Computed properties of LaRu3C (Pm-3m)

This crystal was modelled from ThRu3C (Pm-3m) by replacing Th by La.

Our DFT code relaxed the cell in r2SCAN, with our DFT code's soft PAW datasets, plane waves to 500 eV, Gaussian smearing of 0.1 eV. A copy was also relaxed with PBEsol (our DFT code), the machine-learned potential PET-OMat-S and AM05 (VASP).

Computing times, on virtual CPUs of a shared Intel Xeon (Granite Rapids) server
Method | k-points | One run
r2SCAN (our DFT code) | 8×8×8 | 21 s on 1 CPU
r2SCAN (VASP) | 8×8×8 | not given
PBEsol (our DFT code) | 8×8×8 | 11 s on 1 CPU
AM05 (VASP) | 8×8×8 | not given
r2SCAN+SOC (our DFT code) | 8×8×8 | 3.8 min on 1 CPU
PET-OMat-S | n/a | under 1 s on 1 CPU
One run is the wall time to compute the 5-atom cell from scratch, at fixed geometry with those k-points, plus any analysis of its bands, orbitals and charges, which differs between methods.

The formation energy's elemental references include diamond-cubic C. The density of states is a broadened average over interpolated bands, and can be 20% or more from the value at the Fermi level itself.

The crystal is cubic (Pm-3m). Its primitive cell in fractional coordinates:
a, b, c = 4.212, 4.212, 4.212 Å; α, β, γ = 90°, 90°, 90°
C 0.5 0.5 0.5
Ru 0 0.5 0.5
Ru 0.5 0.5 0
Ru 0.5 0 0.5
La 0 0 0

Property | Method and value
Formation energy (eV/atom) | r2SCAN gives −0.069, PBEsol gives −0.037, PET-OMat-S gives −0.040, AM05 gives −0.014
Volume per atom (Å³) | r2SCAN gives 14.94, PBEsol gives 14.55, PET-OMat-S gives 15.09, AM05 gives 14.46
Bulk modulus (GPa) | PBEsol gives 220, PET-OMat-S gives 193, AM05 gives 224
Density of states at E_F (states/eV per atom) | r2SCAN gives 0.50, PBEsol gives 0.55, AM05 gives 0.55
Shear modulus (GPa) | PBEsol gives 116, PET-OMat-S gives 119, AM05 gives 120
Debye temperature from elasticity (K) | PBEsol gives 455, PET-OMat-S gives 461, AM05 gives 462
Highest phonon at Γ (cm⁻¹) | r2SCAN gives 395, PBEsol gives 441, PET-OMat-S gives 386, AM05 gives 465

It has no band gap in r2SCAN, and the states at the Fermi level are mainly Ru d.

At 0 K, r2SCAN finds no imaginary vibration at the zone centre.